Li2CdSnS4 (I-42m)

Li2CdSnS4 was built from Cu2CdSnS4 (I-42m) by replacing Cu by Li.

Method
We optimised the atoms and lattice with plane-wave r2SCAN in VASP, keeping the symmetry. We then ran LDA (GPAW) on the result. For comparison we relaxed it with PBEsol (VASP) and the machine-learned potential PET-OMat-S+D3(BJ).

Computing times, on virtual CPUs of a shared server
Method | k-points | One run
r2SCAN (VASP) | 7×7×7 | not given
r2SCAN (GPAW) | 7×7×7 | 6.1 min on 4 CPUs
PBEsol (VASP) | 7×7×7 | not given
LDA (GPAW) | 7×7×7 | 2.2 min on 2 CPUs
PET-OMat-S+D3(BJ) | n/a | under 1 s on 1 CPU
One run is the wall time to compute the 8-atom cell from scratch, at fixed geometry with those k-points, plus any analysis of its bands, orbitals and charges, which differs between methods.

The formation energy's elemental references include the S8 molecule.

Structure
{"space_group": "I-42m (No. 121)", "abc_angstrom": [5.666, 5.666, 11.293], "angles": [90, 90, 90], "sites": [["S", "8i", 0.2383, 0.2383, 0.3703], ["Li", "4d", 0, 0.5, 0.25], ["Cd", "2a", 0, 0, 0], ["Sn", "2b", 0, 0, 0.5]]}

Li has 4 S at 2.42 Å; Cd has 4 S at 2.56 Å; Sn has 4 S at 2.41 Å.

Stability
At 0 K, local-orbital PBEsol+D3 in the program SIESTA finds no imaginary vibration at the zone centre.

Properties
Property | Method and value
Band gap (eV) | r2SCAN gives 2.40, PBEsol gives 1.86, LDA gives 1.70
Formation energy (eV/atom) | r2SCAN gives −1.025, PBEsol gives −0.862, PET-OMat-S+D3(BJ) gives −0.964
Volume per atom (Å³) | r2SCAN gives 22.66, PBEsol gives 22.23, PET-OMat-S+D3(BJ) gives 22.02
Bulk modulus (GPa) | PET-OMat-S+D3(BJ) gives 43
Harmonic-mean electron mass (m_e) | r2SCAN gives 0.270, PBEsol gives 0.238
Harmonic-mean hole mass (m_e) | r2SCAN gives 0.63, PBEsol gives 0.56
Shear modulus (GPa) | PET-OMat-S+D3(BJ) gives 16

In r2SCAN the gap is direct; the valence edge is mainly S p; the conduction edge is mainly S p, S s and Sn s.